Crystal record: H2PbCr2As2O10 (C2/m)

This crystal was built from H2PbFe2As2O10 (C2/m) by replacing Fe by Ru, then replacing Ru by Cr.

VASP relaxed the cell in PBE, with PBE PAW potentials (H, O, Cr_pv, As, Pb_d), a 520 eV cutoff, Gaussian smearing of 0.1 eV. That geometry also served for r2SCAN (VASP). A copy was also relaxed with the machine-learned potential PET-OMat-S.

Computing times, on virtual CPUs of a shared server
Method | k-points | One run
PBE (VASP) | 6×6×5 | 4 min on 8 CPUs
r2SCAN (VASP) | 6×6×5 | 12 min on 16 CPUs
PET-OMat-S | n/a | under 1 s on 1 CPU
One run is the wall time to compute the 17-atom cell from scratch, at fixed geometry with those k-points, plus any analysis of its bands, orbitals and charges, which differs between methods.

Spin-orbit coupling is left out of the properties listed below, though the crystal holds Pb. Bulk H2PbCr2As2O10 was computed with parallel spins. At its relaxed geometry under PBE, one antiparallel start ends within 15 meV per magnetic atom, so the true order is left open.

Property | Method and value
Band gap (eV) | PBE gives 0.80, r2SCAN gives 1.66
Formation energy (eV/atom) | PBE gives −1.425
Spin moment per atom (μB) | PBE gives 0.35, r2SCAN gives 0.35
Volume per atom (Å³) | PBE gives 11.82, PET-OMat-S gives 11.97

In PBE the valence edge is mainly Cr d and O p; the conduction edge is mainly Cr d.

At 0 K, PET-OMat-S finds no imaginary vibration in a supercell of 68 atoms.

The crystal is monoclinic (C2/m). Its primitive cell in extended XYZ format, in Å:
17
Lattice="1.8759 -3.1029 4.1902 1.8759 3.1029 4.1902 -7.6971 0 0.0613" pbc="T T T"
H 0.935 0 6.515
H -4.88 0 1.926
O -2.255 0 5.778
O -1.69 0 2.663
O 0.026 0 6.904
O -3.971 0 1.538
O -3.858 1.428 3.895
O -0.087 -1.428 4.547
O -0.087 1.428 4.547
O -3.858 -1.428 3.895
O 1.056 0 2.389
O -5.001 0 6.053
Cr -2.911 1.551 2.126
Cr -2.911 -1.551 2.126
As -3.797 0 4.872
As -0.148 0 3.569
Pb 0 0 0